Relaxed structures: Te

In pure Te, one Te atom in 27 was replaced by As or I. All runs used one cell of 27 atoms, in which the atoms and the lattice relaxed.

I substituting for Te in Te (P3121), 1 in 27, relaxed in PBE+D3(BJ) (VASP):
27
Lattice="0 7.4677 6.1101 -6.4599 3.7202 -6.0954 -6.4599 -3.7202 6.0954" pbc="T T T"
I -5.506 3.723 -4.062
Te -7.23 4.875 -1.764
Te -7.074 2.701 0.034
Te -2.719 2.69 -0.012
Te -4.903 6.423 0.009
Te -9.176 6.421 0.064
Te -7.406 0.003 2.033
Te -3.086 0.003 2.033
Te -0.893 3.706 2.003
Te -9.549 3.751 2.037
Te -3.089 7.443 2.044
Te -5.244 3.75 2.077
Te -7.353 7.488 2.078
Te -4.869 1.082 4.049
Te -2.717 4.773 4.017
Te -9.171 1.043 4.084
Te -11.363 4.771 4.072
Te -7.055 4.795 4.103
Te -4.865 8.441 4.114
Te -9.179 8.504 4.093
Te -0.77 6.319 5.846
Te -4.865 -0.967 6.063
Te -7.055 2.679 6.074
Te -9.171 6.431 6.093
Te -4.869 6.391 6.128
Te -5.244 3.723 8.1
Te -7.074 4.773 10.143
